CsSrCaO6Cl (R3)

This crystal was derived from CsSr2O6I (R3) by replacing 50% of the Sr by Ca in an ordered pattern, then replacing I by Cl.

Method
HSE06: hybrid DFT (VASP), gave the structure
r2SCAN: meta-GGA DFT (VASP), relaxed for itself
r2SCAN-L: meta-GGA DFT (VASP), at the HSE06 geometry
SCAN: meta-GGA DFT (VASP), at the HSE06 geometry

Computing times, on virtual CPUs of a shared Intel Xeon server
Method | k-points | One run
HSE06 (VASP) | 3×3×3 | 5.7 min on 8 CPUs
r2SCAN (VASP) | 6×6×6 | 3.6 min on 2 CPUs
r2SCAN-L (VASP) | 6×6×6 | 2.6 min on 2 CPUs
SCAN (VASP) | 6×6×6 | 7.1 min on 2 CPUs
DSH (VASP) | 3×3×3 | 3.6 min on 8 CPUs
HSE06+BSE (VASP) | 5×5×5 | 13 min on 16 CPUs
One run is the wall time to compute the 10-atom cell from scratch, at fixed geometry with those k-points, plus any analysis of its bands, orbitals and charges, which differs between methods. One run of DSH (VASP) leaves out the run for its permittivity. Semilocal runs correct the energies, forces and stresses of HSE06 (VASP) for a coarse k-mesh, and a single run's time leaves them out. The time of a method with +BSE in its name includes its semilocal bands and screening, but not the run whose gap it borrows.

r2SCAN-L is an orbital-free form of r2SCAN, which takes the density's Laplacian in place of the kinetic energy density. r2SCAN-L typically makes a semiconductor's gap 0.8 eV too narrow. The HSE06 k-mesh is coarse, which can put its gap about 0.05 eV off.

Structure
The crystal is trigonal (R3). Its primitive cell in extended XYZ format, in Å:
10
Lattice="2.8501 1.6455 5.4483 -2.8501 1.6455 5.4483 0 -3.291 5.4483" pbc="T T T"
O 1.349 0.278 8.299
O -0.433 -1.307 8.299
O -0.916 1.029 8.299
O 0.986 -0.914 6.362
O -1.284 -0.397 6.362
O 0.299 1.311 6.362
Ca 0 0 12.882
Sr 0 0 4.171
Cl 0 0 7.37
Cs 0 0 0.053

Cs has 3 O at 2.71 Å; Sr has 6 O at 2.42 to 2.57 Å; Ca has 6 O at 2.27 to 2.59 Å.

Properties
Property | HSE06 | r2SCAN | r2SCAN-L | SCAN
Band gap (eV) | 3.58 | 1.95 | 1.89 | 2.16
Formation energy (eV/atom) | −1.058 | −1.214 | n/a | n/a
Volume per atom (Å³) | 15.33 | 15.45 | n/a | n/a
Harmonic-mean electron mass (m_e) | 0.664 | 0.805 | 0.758 | n/a

In HSE06 the gap is direct; the valence edge is mainly O p; the conduction edge is mainly O p and Cl s. The hybrid DSH in the program VASP disagrees on the band gap, giving 5.36 eV. The machine-learned potential SevenNet-l3i5 has no result, as it relaxes the crystal to another structure. Excitons were added by the Bethe-Salpeter equation (HSE06+BSE, in VASP), on r2SCAN bands moved rigidly to the gap of HSE06. In tests, such excitons' binding energies lay 10 to 90% above those of published calculations. The ions are held still. In a polar crystal their screening weakens the real binding, at times severalfold if it is well under 1 eV. In HSE06+BSE, the lowest direct exciton's binding energy is 1.66 eV. The binding energy counts from the smallest direct gap, and that exciton is dark or weak.